Relaxed structures: Mg2SiO4

In Mg2SiO4, every O atom was replaced by S or Se. Each began in the structure of Mg2SiO4, and the atoms and the lattice relaxed within its symmetry.

Mg2SiO4 (P-3m1), relaxed in HSE06 (VASP):
{"group": "P-3m1", "cell": {"a": 5.941, "c": 4.775}, "sites": [["Mg", "1a", 0, 0, 0], ["Mg", "3f", 0, 0.5, 0.5], ["O", "2d", "1/3", "2/3", 0.7348], ["O", "6i", 0.1886, 0.3772, 0.223], ["Si", "2d", "1/3", "2/3", 0.0729]]}

Mg2SiO4 (P-3m1), relaxed in SOGGA (VASP):
{"group": "P-3m1", "cell": {"a": 5.93, "c": 4.788}, "sites": [["Mg", "1a", 0, 0, 0], ["Mg", "3f", 0, 0.5, 0.5], ["O", "2d", "1/3", "2/3", 0.7323], ["O", "6i", 0.1873, 0.3746, 0.2231], ["Si", "2d", "1/3", "2/3", 0.0718]]}

Mg2SiS4 (P-3m1), relaxed in HSE06 (VASP):
{"group": "P-3m1", "cell": {"a": 7.36, "c": 5.937}, "sites": [["Mg", "1a", 0, 0, 0], ["Mg", "3f", 0, 0.5, 0.5], ["S", "2d", "1/3", "2/3", 0.7382], ["S", "6i", 0.1798, 0.3595, 0.2396], ["Si", "2d", "1/3", "2/3", 0.0915]]}

Mg2SiS4 (P-3m1), relaxed in PBEsol (VASP):
{"group": "P-3m1", "cell": {"a": 7.321, "c": 5.932}, "sites": [["Mg", "1a", 0, 0, 0], ["Mg", "3f", 0, 0.5, 0.5], ["S", "2d", "1/3", "2/3", 0.7367], ["S", "6i", 0.1782, 0.3564, 0.2401], ["Si", "2d", "1/3", "2/3", 0.0916]]}

Mg2SiS4 (P-3m1), relaxed in AM05 (Quantum ESPRESSO):
{"group": "P-3m1", "cell": {"a": 7.365, "c": 5.942}, "sites": [["Mg", "1a", 0, 0, 0], ["Mg", "3f", 0, 0.5, 0.5], ["S", "2d", "1/3", "2/3", 0.7371], ["S", "6i", 0.179, 0.358, 0.2403], ["Si", "2d", "1/3", "2/3", 0.092]]}

Mg2SiSe4 (P-3m1), relaxed in PBEsol (VASP):
{"group": "P-3m1", "cell": {"a": 7.715, "c": 6.258}, "sites": [["Mg", "1a", 0, 0, 0], ["Mg", "3f", 0, 0.5, 0.5], ["Se", "2d", "1/3", "2/3", 0.7327], ["Se", "6i", 0.1757, 0.3514, 0.2447], ["Si", "2d", "1/3", "2/3", 0.0927]]}

Mg2SiSe4 (P-3m1), relaxed in r2SCAN (VASP):
{"group": "P-3m1", "cell": {"a": 7.751, "c": 6.273}, "sites": [["Mg", "1a", 0, 0, 0], ["Mg", "3f", 0, 0.5, 0.5], ["Se", "2d", "1/3", "2/3", 0.7347], ["Se", "6i", 0.1769, 0.3538, 0.2441], ["Si", "2d", "1/3", "2/3", 0.0925]]}

Mg2SiSe4 (P-3m1), relaxed in SOGGA (VASP):
{"group": "P-3m1", "cell": {"a": 7.681, "c": 6.24}, "sites": [["Mg", "1a", 0, 0, 0], ["Mg", "3f", 0, 0.5, 0.5], ["Se", "2d", "1/3", "2/3", 0.7332], ["Se", "6i", 0.1752, 0.3504, 0.2448], ["Si", "2d", "1/3", "2/3", 0.0936]]}

Mg2SiSe4 (P-3m1), relaxed in AM05 (Quantum ESPRESSO):
{"group": "P-3m1", "cell": {"a": 7.76, "c": 6.268}, "sites": [["Mg", "1a", 0, 0, 0], ["Mg", "3f", 0, 0.5, 0.5], ["Se", "2d", "1/3", "2/3", 0.7333], ["Se", "6i", 0.1767, 0.3533, 0.2447], ["Si", "2d", "1/3", "2/3", 0.0932]]}
